Relaxed structures: MnSe2O6

In MnSe2O6, every Mn atom was replaced by Cr or Sn. Each began in the structure of MnSe2O6, and the atoms and the lattice relaxed within its symmetry.

MnSe2O6 (P21/c), spin-polarized, relaxed in PBE (VASP):
{"group": "P2_1/c", "cell": {"a": 5.133, "b": 6.91, "c": 8.959, "beta": 124.35}, "sites": [["Mn", "2a", 0, 0, 0], ["O", "4e", 0.1915, 0.5867, 0.743], ["O", "4e", 0.2876, 0.2155, 0.0875], ["O", "4e", 0.2888, 0.6603, 0.4876], ["Se", "4e", 0.3095, 0.6722, 0.2982]]}

SnSe2O6 (P21/c), relaxed in PBE (VASP):
{"group": "P2_1/c", "cell": {"a": 5.387, "b": 7.449, "c": 9.497, "beta": 123.89}, "sites": [["O", "4e", 0.1949, 0.6018, 0.7446], ["O", "4e", 0.2858, 0.6648, 0.4751], ["O", "4e", 0.311, 0.2109, 0.098], ["Se", "4e", 0.3073, 0.6762, 0.2984], ["Sn", "2a", 0, 0, 0]]}
